SbAl4BAs6 (P3m1)

This crystal was built from InAl4BAs6 (P3m1; itself made from AlAs by substitution) by replacing In by Sb.

VASP relaxed the cell in r2SCAN, with PBE PAW potentials (B, Al, As, Sb), a 520 eV cutoff, Gaussian smearing of 0.1 eV. That geometry also served for the hybrid HSE06 (VASP). A copy was also relaxed with PBEsol (VASP).

Computing times, on virtual CPUs of a shared Intel Xeon server
Method | k-points | One run
r2SCAN (VASP) | 10×10×2 | not given
PBEsol (VASP) | 10×10×2 | not given
r2SCAN+D3(BJ) (GPAW) | 10×10×2 | 4.4 min on 4 CPUs
OFR2 (VASP) | 10×10×2 | not given
HSE06 (VASP) | 10×10×2 | not given
One run is the wall time to compute the 12-atom cell from scratch, at fixed geometry with those k-points, plus any analysis of its bands, orbitals and charges, which differs between methods. HSE06 (VASP) takes its exact exchange from every second k-point along each axis.

A machine-learned potential finds that this structure, once disturbed, distorts and gains at least 43 meV per atom. HSE06 tends to make a metal's bands too wide and its moments too large, so a GGA is often nearer to measurement. The density of states is a broadened average over interpolated bands, and can be 20% or more from the value at the Fermi level itself.

Property | Method and value
Formation energy (eV/atom) | r2SCAN gives −0.213, PBEsol gives −0.074
Volume per atom (Å³) | r2SCAN gives 22.92, PBEsol gives 22.71
Density of states within 0.4 eV of E_F (states/eV per atom) | r2SCAN gives 0.32, HSE06 gives 0.21, PBEsol gives 0.31
Highest phonon at Γ (cm⁻¹) | PBEsol gives 567

It has no band gap in r2SCAN, and the states at the Fermi level are mainly As p. It has none in HSE06 either.

At 0 K, r2SCAN finds a vibration that is very soft or unstable.

The crystal is trigonal (P3m1). Its primitive cell in POSCAR format:
SbAl4BAs6
1.0
3.8874 0 0
-1.9437 3.3666 0
0 0 21.0133
B Al As Sb
1 4 6 1
Direct
0.6667 0.3333 0.8528
0 0 0.0007
0.3333 0.6667 0.1593
0.6667 0.3333 0.3181
0 0 0.4773
0.3333 0.6667 0.0414
0.6667 0.3333 0.2002
0 0 0.3594
0.3333 0.6667 0.5238
0.6667 0.3333 0.7538
0 0 0.8822
0.3333 0.6667 0.6811